Relaxed structures: TiNbC

Biaxial strain was applied to TiNbC in the (0001) plane. Positive strain is tensile. The atoms and the rest of the lattice relaxed, so that the only stress is the imposed one.

TiNbC (P3m1), -0.5% biaxial strain in the (0001) plane, relaxed in PBE (VASP):
{"group": "P3m1", "cell": {"a": 3.071, "c": 4.953}, "sites": [["C", "1a", 0, 0, 0.9938], ["Nb", "1b", "1/3", "2/3", 0.2509], ["Ti", "1c", "2/3", "1/3", 0.7553]]}

TiNbC (P3m1), -1% biaxial strain in the (0001) plane, relaxed in PBE (VASP):
{"group": "P3m1", "cell": {"a": 3.056, "c": 4.966}, "sites": [["C", "1a", 0, 0, 0.9935], ["Nb", "1b", "1/3", "2/3", 0.2514], ["Ti", "1c", "2/3", "1/3", 0.7551]]}

TiNbC (P3m1), -1.5% biaxial strain in the (0001) plane, relaxed in PBE (VASP):
{"group": "P3m1", "cell": {"a": 3.041, "c": 4.978}, "sites": [["C", "1a", 0, 0, 0.9932], ["Nb", "1b", "1/3", "2/3", 0.2519], ["Ti", "1c", "2/3", "1/3", 0.7549]]}

TiNbC (P3m1), -1.5% biaxial strain in the (0001) plane, other dimensions held, relaxed in PBE (VASP):
{"group": "P3m1", "cell": {"a": 3.041, "c": 4.941}, "sites": [["C", "1a", 0, 0, 0.9932], ["Nb", "1b", "1/3", "2/3", 0.2528], ["Ti", "1c", "2/3", "1/3", 0.7539]]}
